Magnetic moments of Eu3Rh2Si2 (Pbcm)

The starting structure is that of Ce3Rh2Si2 (Pbcm), with Ce replaced by Eu.

Method
VASP relaxed the atoms and the lattice in PBE+U, with PBE PAW potentials (Si, Rh_pv, Eu), a 520 eV cutoff, Gaussian smearing of 0.1 eV, U = 6 eV on Eu f and 5×4×2 k-points along the computed cell's own vectors. The spins are collinear and spin–orbit coupling is left out, so no moment has an orbital part. An atom's moment is the part within a sphere round it, so the atoms' moments needn't add up to the cell's.

Computing times, on virtual CPUs of a shared Intel Xeon server
Method | k-points | Work | Runs | Total CPU time
PBE+U (VASP) | 5×4×2 | 1 cell of 28 atoms, relaxed | 3 | 95 h
A total includes any relaxation, mostly from another method's geometry, and further runs for band edges, spin states, other properties or references, whose cells and meshes can differ.

The PBE+U formation energy is against the pure elements, each relaxed by the same method, and has no fitted corrections. In a test on known compounds, such values lay typically 0.05 eV per atom from measured enthalpies, and over 0.18 in one case of ten. It doesn't show whether the crystal is stable against other compounds.

Structure
The crystal is orthorhombic (Pbcm). Its 28-atom cell in POSCAR format:
Eu3Rh2Si2
1.0
6.0319 0 0
0 7.8971 0
0 0 13.5581
Si Rh Eu
8 8 12
Direct
0.0862 0.25 0.5
0.9138 0.75 0
0.9138 0.75 0.5
0.0862 0.25 0
0.6788 0.0791 0.75
0.3212 0.9209 0.25
0.6788 0.4209 0.25
0.3212 0.5791 0.75
0.8711 0.0245 0.5891
0.1289 0.9755 0.0891
0.8711 0.4755 0.4109
0.1289 0.5245 0.9109
0.1289 0.9755 0.4109
0.8711 0.0245 0.9109
0.1289 0.5245 0.5891
0.8711 0.4755 0.0891
0.1436 0.2231 0.75
0.8564 0.7769 0.25
0.1436 0.2769 0.25
0.8564 0.7231 0.75
0.6317 0.3888 0.6008
0.3683 0.6112 0.1008
0.6317 0.1112 0.3992
0.3683 0.8888 0.8992
0.3683 0.6112 0.3992
0.6317 0.3888 0.8992
0.3683 0.8888 0.6008
0.6317 0.1112 0.1008

Spin moments in μB, in the same order of atoms:
PBE+U: −0.02 −0.02 −0.02 −0.02 −0.03 −0.03 −0.03 −0.03 −0.08 −0.08 −0.08 −0.08 −0.08 −0.08 −0.08 −0.08 6.71 6.71 6.71 6.71 6.74 6.74 6.74 6.74 6.74 6.74 6.74 6.74

Results
Net spin moment of the 28-atom cell: PBE+U gives 84.92 μB
Formation energy: PBE+U gives −0.638 eV/atom
Volume: PBE+U gives 23.07 Å³ per atom

In PBE+U the state given has parallel spins, and no gap or one of under 0.1 eV. Its spins started with sizes of 7 μB on Eu. The crystal was relaxed from a start with parallel spins. No other order was tried, so the true one is left open. The relaxation kept the symmetry of the atoms and their starting spins. Any distortions of under 0.02 Å were then averaged out.